Relaxed structures: V5Pt

In V5Pt, every Pt atom was replaced by Co, Ni or Au. Each began in the structure of V5Pt, and the atoms and the lattice relaxed within its symmetry.

V5Pt (Cmmm), relaxed in vdW-DF3-opt1 (Quantum ESPRESSO):
{"group": "Cmmm", "cell": {"a": 4.298, "b": 12.281, "c": 3.014}, "sites": [["Pt", "2c", 0, 0.5, 0.5], ["V", "2a", 0, 0, 0], ["V", "4i", 0, 0.3247, 0], ["V", "4j", 0, 0.1646, 0.5]]}

V5Pt (Cmmm), relaxed in HISS (our DFT code):
{"group": "Cmmm", "cell": {"a": 4.378, "b": 12.142, "c": 2.961}, "sites": [["Pt", "2c", 0, 0.5, 0.5], ["V", "2a", 0, 0, 0], ["V", "4i", 0, 0.3225, 0], ["V", "4j", 0, 0.1645, 0.5]]}

V5Pt (Cmmm), relaxed in HSE06 (our DFT code):
{"group": "Cmmm", "cell": {"a": 4.365, "b": 12.236, "c": 2.977}, "sites": [["Pt", "2c", 0, 0.5, 0.5], ["V", "2a", 0, 0, 0], ["V", "4i", 0, 0.3232, 0], ["V", "4j", 0, 0.1645, 0.5]]}

V5Pt (Cmmm), relaxed in LDA (SIESTA):
{"group": "Cmmm", "cell": {"a": 4.263, "b": 12.168, "c": 2.979}, "sites": [["Pt", "2c", 0, 0.5, 0.5], ["V", "2a", 0, 0, 0], ["V", "4i", 0, 0.3245, 0], ["V", "4j", 0, 0.1644, 0.5]]}

V5Co (Cmmm), relaxed in r2SCAN (our DFT code):
{"group": "Cmmm", "cell": {"a": 4.19, "b": 12.255, "c": 2.935}, "sites": [["Co", "2c", 0, 0.5, 0.5], ["V", "2a", 0, 0, 0], ["V", "4i", 0, 0.3349, 0], ["V", "4j", 0, 0.1644, 0.5]]}

V5Co (Cmmm), relaxed in PBEsol (our DFT code):
{"group": "Cmmm", "cell": {"a": 4.147, "b": 12.182, "c": 2.924}, "sites": [["Co", "2c", 0, 0.5, 0.5], ["V", "2a", 0, 0, 0], ["V", "4i", 0, 0.3347, 0], ["V", "4j", 0, 0.1643, 0.5]]}

V5Co (Cmmm), relaxed in vdW-DF3-opt1 (Quantum ESPRESSO):
{"group": "Cmmm", "cell": {"a": 4.147, "b": 12.18, "c": 2.926}, "sites": [["Co", "2c", 0, 0.5, 0.5], ["V", "2a", 0, 0, 0], ["V", "4i", 0, 0.3351, 0], ["V", "4j", 0, 0.1643, 0.5]]}

V5Co (Cmmm), relaxed in HSE06 (our DFT code):
{"group": "Cmmm", "cell": {"a": 4.23, "b": 12.178, "c": 2.881}, "sites": [["Co", "2c", 0, 0.5, 0.5], ["V", "2a", 0, 0, 0], ["V", "4i", 0, 0.334, 0], ["V", "4j", 0, 0.1644, 0.5]]}

V5Co (Cmmm), relaxed in LDA (SIESTA):
{"group": "Cmmm", "cell": {"a": 4.109, "b": 12.072, "c": 2.896}, "sites": [["Co", "2c", 0, 0.5, 0.5], ["V", "2a", 0, 0, 0], ["V", "4i", 0, 0.3348, 0], ["V", "4j", 0, 0.1641, 0.5]]}

V5Ni (Cmmm), relaxed in vdW-DF3-opt1 (Quantum ESPRESSO):
{"group": "Cmmm", "cell": {"a": 4.173, "b": 12.049, "c": 2.97}, "sites": [["Ni", "2c", 0, 0.5, 0.5], ["V", "2a", 0, 0, 0], ["V", "4i", 0, 0.3316, 0], ["V", "4j", 0, 0.1629, 0.5]]}

V5Ni (Cmmm), relaxed in HSE06 (our DFT code):
{"group": "Cmmm", "cell": {"a": 4.31, "b": 11.848, "c": 2.945}, "sites": [["Ni", "2c", 0, 0.5, 0.5], ["V", "2a", 0, 0, 0], ["V", "4i", 0, 0.3288, 0], ["V", "4j", 0, 0.164, 0.5]]}

V5Ni (Cmmm), relaxed in LDA (SIESTA):
{"group": "Cmmm", "cell": {"a": 4.134, "b": 11.941, "c": 2.934}, "sites": [["Ni", "2c", 0, 0.5, 0.5], ["V", "2a", 0, 0, 0], ["V", "4i", 0, 0.3315, 0], ["V", "4j", 0, 0.1629, 0.5]]}

V5Au (Cmmm), relaxed in vdW-DF3-opt1 (Quantum ESPRESSO):
{"group": "Cmmm", "cell": {"a": 4.377, "b": 12.214, "c": 3.054}, "sites": [["Au", "2c", 0, 0.5, 0.5], ["V", "2a", 0, 0, 0], ["V", "4i", 0, 0.3187, 0], ["V", "4j", 0, 0.1638, 0.5]]}

V5Au (Cmmm), relaxed in LDA (SIESTA):
{"group": "Cmmm", "cell": {"a": 4.342, "b": 12.097, "c": 3.021}, "sites": [["Au", "2c", 0, 0.5, 0.5], ["V", "2a", 0, 0, 0], ["V", "4i", 0, 0.3183, 0], ["V", "4j", 0, 0.1636, 0.5]]}

V5Ni (Cmmm), held on the lattice of V5Pt, relaxed in r2SCAN (our DFT code):
{"group": "Cmmm", "cell": {"a": 4.327, "b": 12.324, "c": 3.027}, "sites": [["Ni", "2c", 0, 0.5, 0.5], ["V", "2a", 0, 0, 0], ["V", "4i", 0, 0.3309, 0], ["V", "4j", 0, 0.1638, 0.5]]}

V5Ni (Cmmm), held on the lattice of V5Pt, relaxed in PBEsol (our DFT code):
{"group": "Cmmm", "cell": {"a": 4.287, "b": 12.27, "c": 3.009}, "sites": [["Ni", "2c", 0, 0.5, 0.5], ["V", "2a", 0, 0, 0], ["V", "4i", 0, 0.3308, 0], ["V", "4j", 0, 0.1636, 0.5]]}

V5Ni (Cmmm), held on the lattice of V5Pt, relaxed in vdW-DF3-opt1 (Quantum ESPRESSO):
{"group": "Cmmm", "cell": {"a": 4.298, "b": 12.28, "c": 3.014}, "sites": [["Ni", "2c", 0, 0.5, 0.5], ["V", "2a", 0, 0, 0], ["V", "4i", 0, 0.3311, 0], ["V", "4j", 0, 0.1636, 0.5]]}

V5Ni (Cmmm), held on the lattice of V5Pt, relaxed in HSE06 (our DFT code):
{"group": "Cmmm", "cell": {"a": 4.366, "b": 12.236, "c": 2.976}, "sites": [["Ni", "2c", 0, 0.5, 0.5], ["V", "2a", 0, 0, 0], ["V", "4i", 0, 0.3282, 0], ["V", "4j", 0, 0.1642, 0.5]]}

V5Ni (Cmmm), held on the lattice of V5Pt, relaxed in LDA (SIESTA):
{"group": "Cmmm", "cell": {"a": 4.264, "b": 12.168, "c": 2.979}, "sites": [["Ni", "2c", 0, 0.5, 0.5], ["V", "2a", 0, 0, 0], ["V", "4i", 0, 0.3311, 0], ["V", "4j", 0, 0.1636, 0.5]]}
